Relaxed structures: GaSe

In a sheet of GaSe, one Se atom in 18 was replaced by Cl, As or Bi. All runs used one cell of 36 atoms, in which the atoms and the in-plane lattice relaxed.

A sheet of GaSe, relaxed in r2SCAN (VASP):
36
Lattice="11.3394 0 0 -5.6697 9.8202 0 0 0 17.7918" pbc="T T F"
Se 1.89 1.091 6.529
Se 5.67 1.091 6.529
Se 9.45 1.091 6.529
Se 0 4.365 6.529
Se 3.78 4.365 6.529
Se 7.56 4.365 6.529
Se -1.89 7.638 6.529
Se 1.89 7.638 6.529
Se 5.67 7.638 6.529
Ga 0 0 7.679
Ga 3.78 0 7.679
Ga 7.56 0 7.679
Ga -1.89 3.273 7.679
Ga 1.89 3.273 7.679
Ga 5.67 3.273 7.679
Ga -3.78 6.547 7.679
Ga 0 6.547 7.679
Ga 3.78 6.547 7.679
Ga 0 0 10.113
Ga 3.78 0 10.113
Ga 7.56 0 10.113
Ga -1.89 3.273 10.113
Ga 1.89 3.273 10.113
Ga 5.67 3.273 10.113
Ga -3.78 6.547 10.113
Ga 0 6.547 10.113
Ga 3.78 6.547 10.113
Se 0 2.182 11.263
Se 3.78 2.182 11.263
Se 7.56 2.182 11.263
Se -1.89 5.456 11.263
Se 1.89 5.456 11.263
Se 5.67 5.456 11.263
Se -3.78 8.729 11.263
Se 0 8.729 11.263
Se 3.78 8.729 11.263

A sheet of GaSe, relaxed in HSE06 (VASP):
36
Lattice="11.3363 0 0 -5.6681 9.8175 0 0 0 17.7918" pbc="T T F"
Se 1.889 1.091 6.52
Se 5.668 1.091 6.52
Se 9.447 1.091 6.52
Se 0 4.363 6.52
Se 3.779 4.363 6.52
Se 7.558 4.363 6.52
Se -1.889 7.636 6.52
Se 1.889 7.636 6.52
Se 5.668 7.636 6.52
Ga 0 0 7.67
Ga 3.779 0 7.67
Ga 7.558 0 7.67
Ga -1.889 3.272 7.67
Ga 1.889 3.272 7.67
Ga 5.668 3.272 7.67
Ga -3.779 6.545 7.67
Ga 0 6.545 7.67
Ga 3.779 6.545 7.67
Ga 0 0 10.121
Ga 3.779 0 10.121
Ga 7.558 0 10.121
Ga -1.889 3.272 10.121
Ga 1.889 3.272 10.121
Ga 5.668 3.272 10.121
Ga -3.779 6.545 10.121
Ga 0 6.545 10.121
Ga 3.779 6.545 10.121
Se 0 2.182 11.272
Se 3.779 2.182 11.272
Se 7.558 2.182 11.272
Se -1.889 5.454 11.272
Se 1.889 5.454 11.272
Se 5.668 5.454 11.272
Se -3.779 8.727 11.272
Se 0 8.727 11.272
Se 3.779 8.727 11.272

Cl substituting for Se in a sheet of GaSe, 1 in 18, relaxed in r2SCAN (VASP):
36
Lattice="11.4184 0 0 -5.7092 9.8886 0 0 0 17.7918" pbc="T T F"
Se 1.907 1.096 6.537
Se 9.511 1.096 6.537
Se 0 4.4 6.537
Se 3.827 4.407 6.542
Se 7.592 4.407 6.542
Se 5.709 7.667 6.542
Se 5.709 1.104 6.566
Se -1.907 7.689 6.566
Se 1.907 7.689 6.566
Ga 0 0.003 7.63
Ga -1.901 3.295 7.63
Ga 1.901 3.295 7.63
Ga 5.709 3.303 7.698
Ga 0 6.595 7.691
Ga 3.812 6.589 7.698
Ga 7.606 6.589 7.698
Ga -1.901 9.887 7.691
Ga 1.901 9.887 7.691
Ga 3.805 0.001 10.127
Ga 7.614 0.001 10.127
Ga 5.709 3.309 10.138
Ga 2.036 3.373 10.059
Ga 9.383 3.373 10.059
Ga 0 6.591 10.127
Ga 3.817 6.586 10.138
Ga 7.601 6.586 10.138
Ga 5.709 9.736 10.059
Cl 0 2.197 11.056
Se 3.796 2.202 11.278
Se 7.622 2.202 11.278
Se -1.902 5.483 11.278
Se 1.902 5.483 11.278
Se 5.709 5.494 11.298
Se -3.815 8.796 11.278
Se 0 8.79 11.264
Se 3.815 8.796 11.278

Cl substituting for Se in a sheet of GaSe, 1 in 18, relaxed in PBEsol (GPAW):
36
Lattice="11.3842 0 0 -5.6921 9.859 0 0 0 17.7918" pbc="T T F"
Se 1.905 1.091 6.512
Se 5.692 1.101 6.544
Se 9.48 1.091 6.512
Se 0 4.39 6.512
Se 3.82 4.396 6.517
Se 7.565 4.396 6.517
Se 5.692 7.639 6.517
Se -1.902 7.665 6.544
Se 1.902 7.665 6.544
Ga 1.9 3.288 7.625
Ga 9.485 3.288 7.625
Ga 5.692 9.856 7.625
Ga 5.692 3.293 7.701
Ga 0 6.576 7.692
Ga 3.8 6.569 7.701
Ga 7.584 6.569 7.701
Ga -1.894 9.857 7.692
Ga 1.894 9.857 7.692
Ga 3.794 0 10.13
Ga 7.59 0 10.13
Ga 5.692 3.302 10.145
Ga 2.036 3.366 10.057
Ga 9.349 3.366 10.057
Ga 0 6.572 10.13
Ga 3.808 6.565 10.145
Ga 7.576 6.565 10.145
Ga 5.692 9.699 10.057
Cl 0 2.191 11.019
Se 3.786 2.193 11.306
Se 7.598 2.193 11.306
Se -1.895 5.469 11.306
Se 1.895 5.469 11.306
Se 5.692 5.477 11.334
Se -3.801 8.77 11.306
Se 0 8.764 11.293
Se 3.801 8.77 11.306

Cl substituting for Se in a sheet of GaSe, 1 in 18, relaxed in HSE06 (VASP):
36
Lattice="11.438 0 0 -5.719 9.9056 0 0 0 17.7918" pbc="T T F"
Se 1.909 1.099 6.534
Se 9.529 1.099 6.534
Se 0 4.406 6.534
Se 3.835 4.416 6.532
Se 7.603 4.416 6.532
Se 5.719 7.678 6.532
Se 5.719 1.105 6.565
Se -1.91 7.702 6.565
Se 1.91 7.702 6.565
Ga -1.908 3.303 7.62
Ga 1.908 3.303 7.62
Ga -5.719 9.904 7.62
Ga 3.814 -0.001 7.686
Ga 7.624 -0.001 7.686
Ga 5.719 3.311 7.689
Ga 0 6.605 7.686
Ga 3.821 6.599 7.689
Ga 7.617 6.599 7.689
Ga 3.81 0.002 10.138
Ga 7.628 0.002 10.138
Ga 5.719 3.318 10.148
Ga 2.05 3.385 10.065
Ga 9.388 3.385 10.065
Ga 0 6.6 10.138
Ga 3.827 6.596 10.148
Ga 7.611 6.596 10.148
Ga 5.719 9.739 10.065
Cl 0 2.201 11.031
Se 3.805 2.208 11.285
Se 7.633 2.208 11.285
Se -1.908 5.493 11.285
Se 1.908 5.493 11.285
Se 5.719 5.503 11.31
Se -3.823 8.809 11.285
Se 0 8.805 11.269
Se 3.823 8.809 11.285

Bi substituting for Se in a sheet of GaSe, 1 in 18, relaxed in r2SCAN (VASP):
36
Lattice="11.3563 0 0 -5.6782 9.8349 0 0 0 17.7918" pbc="T T F"
Se 1.891 1.094 6.529
Se 5.678 1.09 6.517
Se 9.466 1.094 6.529
Se 0 4.369 6.529
Se 3.784 4.37 6.499
Se 7.573 4.37 6.499
Se -1.891 7.65 6.517
Se 1.891 7.65 6.517
Se 5.678 7.651 6.499
Ga 5.678 3.285 7.645
Ga 3.792 6.553 7.645
Ga 7.565 6.553 7.645
Ga 3.784 0.001 7.665
Ga 7.572 0.001 7.665
Ga 1.898 3.281 7.679
Ga 9.458 3.281 7.679
Ga 0 6.555 7.665
Ga 5.678 9.829 7.679
Ga 0 0.022 10.116
Ga -1.874 3.267 10.116
Ga 1.874 3.267 10.116
Ga 5.678 3.286 10.074
Ga 0 6.562 10.098
Ga 3.792 6.553 10.074
Ga 7.564 6.553 10.074
Ga -1.888 9.832 10.098
Ga 1.888 9.832 10.098
Se 3.809 2.186 11.246
Se 7.547 2.186 11.246
Se -1.905 5.484 11.246
Se 1.905 5.484 11.246
Se 5.678 5.464 11.237
Se -3.774 8.721 11.246
Se 3.774 8.721 11.246
Se 0 8.742 11.254
Bi 0 2.186 11.821

Bi substituting for Se in a sheet of GaSe, 1 in 18, relaxed in PBEsol (GPAW):
36
Lattice="11.3092 0 0 -5.6546 9.7941 0 0 0 17.7918" pbc="T T F"
Se 1.884 1.089 6.499
Se 5.655 1.084 6.492
Se 9.425 1.089 6.499
Se 0 4.352 6.499
Se 3.767 4.352 6.469
Se 7.542 4.352 6.469
Se -1.881 7.62 6.492
Se 1.881 7.62 6.492
Se 5.655 7.62 6.469
Ga 5.655 3.272 7.641
Ga 3.776 6.526 7.641
Ga 7.534 6.526 7.641
Ga 3.768 0.001 7.669
Ga 7.541 0.001 7.669
Ga 1.89 3.268 7.675
Ga 9.419 3.268 7.675
Ga 0 6.527 7.669
Ga 5.655 9.788 7.675
Ga 0 0.036 10.114
Ga -1.854 3.247 10.114
Ga 1.854 3.247 10.114
Ga 5.655 3.273 10.076
Ga 0 6.533 10.105
Ga 3.777 6.525 10.076
Ga 7.532 6.525 10.076
Ga -1.882 9.792 10.105
Ga 1.882 9.792 10.105
Se 3.787 2.18 11.274
Se 7.522 2.18 11.274
Se 5.655 5.441 11.267
Se -1.897 5.455 11.274
Se 1.897 5.455 11.274
Se -3.764 8.689 11.274
Se 0 8.706 11.286
Se 3.764 8.689 11.274
Bi 0 2.176 11.833
